Relaxed structures: K2SnCl6

In K2SnCl6, every K atom was replaced by Rb or Cs. Each began in the structure of K2SnCl6, and the atoms and the lattice relaxed within its symmetry.

Rb2SnCl6 (Fm-3m), relaxed in LDA (GPAW):
{"group": "Fm-3m", "cell": {"a": 9.747}, "sites": [["Cl", "24e", 0, 0, 0.2485], ["Rb", "8c", 0.25, 0.25, 0.25], ["Sn", "4a", 0, 0, 0]]}

Cs2SnCl6 (Fm-3m), relaxed in LDA (GPAW):
{"group": "Fm-3m", "cell": {"a": 9.983}, "sites": [["Cl", "24e", 0, 0, 0.2435], ["Cs", "8c", 0.25, 0.25, 0.25], ["Sn", "4a", 0, 0, 0]]}

Rb2SnCl6 (Fm-3m), held on the lattice of K2SnCl6, relaxed in LDA (GPAW):
{"group": "Fm-3m", "cell": {"a": 9.623}, "sites": [["Cl", "24e", 0, 0, 0.251], ["Rb", "8c", 0.25, 0.25, 0.25], ["Sn", "4a", 0, 0, 0]]}
